Tetragonal Fe4PtPd3 from first principles

Fe4PtPd3 was derived from Fe4CoNi3 (P4/mmm; itself made from NiFe by substitution) by replacing Ni by Pd, then replacing Co by Pt.

How was it computed?
Structure relaxed by r2SCAN in our DFT code. Also run on that structure: the hybrid HSE06 (our DFT code). Relaxed separately: PBEsol (our DFT code) and the machine-learned potential PET-OMat-S.

Computing times, on virtual CPUs of a shared Intel Xeon server
Method | k-points | One run
r2SCAN (our DFT code) | 15×15×3 | 2.6 min on 1 CPU
r2SCAN (VASP) | 15×15×3 | not given
PBEsol (our DFT code) | 15×15×3 | 2.7 min on 1 CPU
r2SCAN (our DFT code, second run) | 15×15×3 | 3.1 min on 1 CPU
MS1 (VASP) | 15×15×3 | not given
HSE06 (our DFT code) | 12×12×3 | 84 s on 16 CPUs
HISS (our DFT code) | 12×12×3 | 67 s on 16 CPUs
PET-OMat-S | n/a | 1.7 s on 1 CPU
PBEsol+DMFT (w2dynamics) | 14×14×2 | not given
One run is the wall time to compute the 8-atom cell from scratch, at fixed geometry with those k-points, plus any analysis of its bands, orbitals and charges, which differs between methods. DMFT's k-points and times are for primitive cells, which can have fewer atoms, and one run covers its bands and all the iterations of its loop.

r2SCAN tends to overstate a metal's moments. HSE06 tends to make a metal's bands too wide and its moments too large, so a GGA is often nearer to measurement. The density of states is a broadened average over interpolated bands, and can be 20% or more from the value at the Fermi level itself. Bulk Fe4PtPd3 was computed with parallel spins. At its relaxed geometry under PBEsol, the lower of two antiparallel starts ends about 15 meV per magnetic atom higher, and no other order was tried.

Where are the atoms?
The crystal is tetragonal (P4/mmm). Its primitive cell in extended XYZ format, in Å:
8
Lattice="2.7161 0 0 0 2.7161 0 0 0 14.9093" pbc="T T T"
Fe 0 0 9.319
Fe 0 0 13.048
Fe 0 0 1.861
Fe 0 0 5.59
Pt 1.358 1.358 7.455
Pd 1.358 1.358 11.191
Pd 1.358 1.358 0
Pd 1.358 1.358 3.718

What does the calculation predict?
Property | r2SCAN | HSE06 | PBEsol | PET-OMat-S
Formation energy (eV/atom) | −0.177 | n/a | −0.073 | −0.106
Spin moment per atom (μB) | 1.75 | 1.83 | 1.62 | n/a
Volume per atom (Å³) | 13.75 | n/a | 13.25 | 13.84
Bulk modulus (GPa) | n/a | n/a | n/a | 151
Density of states at E_F (states/eV per atom) | 0.61 | 0.44 | 0.63 | n/a

It has no band gap in r2SCAN, and the states at the Fermi level are mainly Fe d. It has none in HSE06 or HISS either. Dynamical mean-field theory (PBEsol+DMFT in w2dynamics; U = 6.6 eV and J = 0.82 eV on Fe d; U = 5.1 eV and J = 0.7 eV on Pd d) describes the paramagnet at 600 K. Such results depend on U and J. The paramagnet is a metal whose carriers scatter strongly off the large moments of Fe, so no mass enhancement is given. It has unscreened d moments of up to 2.8 μB.

What is known of its stability?
At 0 K, PET-OMat-S finds no imaginary vibration at the zone centre.